Relaxed structures: NbWMoSi6

One point defect at a time was put into NbWMoSi6: Si vacancy (next to 2 Mo, 2 Nb, 5 Si and 1 W); N interstitial. The perfect cell has 27 atoms. Its lattice was held, and the atoms relaxed.

NbWMoSi6 (Imm2), relaxed in PBE (VASP):
{"group": "Imm2", "cell": {"a": 3.237, "b": 7.99, "c": 9.748}, "sites": [["Mo", "2a", 0, 0, 0.6671], ["Nb", "2a", 0, 0, 0.3332], ["Si", "4d", 0, 0.3331, 0.6639], ["Si", "4d", 0, 0.3332, 0.0031], ["Si", "4d", 0, 0.3356, 0.3329], ["W", "2a", 0, 0, 0.9999]]}

A neutral Si vacancy (next to 2 Mo, 2 Nb, 5 Si and 1 W) in NbWMoSi6 (Imm2), 27-atom cell, relaxed in PBE (VASP):
26
Lattice="-4.8552 3.9948 4.874 -4.8552 -3.9948 4.874 4.8552 -3.9948 4.874" pbc="T T T"
W 0.009 -0.007 0.013
Si 1.618 -1.333 1.651
Nb -0.022 0.007 3.234
W -1.627 -4.002 4.887
Si -1.553 -1.323 4.91
Si -4.848 1.34 4.908
Si 0.059 -2.621 6.393
Si 3.178 -2.621 6.393
Si -3.237 -2.657 6.466
Mo -3.237 -0.019 6.477
Mo -6.424 0.037 6.557
Mo -0.05 0.037 6.557
Nb -1.597 -3.988 8.108
Nb 1.618 -3.991 8.114
Si -4.856 -1.326 8.115
Si -1.618 -1.326 8.115
Si -8.092 1.318 8.129
Si -4.817 1.313 8.144
Si -1.657 1.313 8.144
W -3.237 -0.093 9.742
Si -0.065 -5.318 9.784
Si -6.481 -2.655 9.782
Si -3.237 -2.732 9.809
Si -4.862 -1.345 11.348
Si -1.611 -1.345 11.348
Si -3.237 -5.28 12.926

A neutral N interstitial in NbWMoSi6 (Imm2), 27-atom cell, relaxed in PBE (VASP):
28
Lattice="-4.8552 3.9948 4.874 -4.8552 -3.9948 4.874 4.8552 -3.9948 4.874" pbc="T T T"
Si -0.022 -2.621 3.212
W 1.618 -3.758 4.693
Si -1.615 -1.28 4.838
Si -3.237 -2.614 6.425
Si -0.044 -2.568 6.415
Mo -3.237 0.058 6.411
Mo -6.453 0.028 6.48
Si -6.309 2.605 6.492
Nb 1.618 -3.955 8.003
Si -1.596 -6.616 8.086
Nb -4.872 -3.93 8.065
Nb -1.602 -3.93 8.065
Si -4.824 -1.261 8.084
Si -1.649 -1.261 8.084
Si -8.092 1.251 8.181
Si -0.003 -5.275 9.712
Si -3.237 -5.233 9.742
Si -6.487 -2.633 9.688
Si 0.014 -2.633 9.688
W -6.452 0.022 9.717
Si -3.237 -2.689 9.77
N -3.237 -1.157 10.999
Si -1.575 -6.563 11.289
Si -8.092 -1.283 11.305
Mo -4.876 -3.967 11.354
Si -5.02 -1.39 11.366
Si -3.237 -5.281 12.943
W -4.877 -3.973 14.591
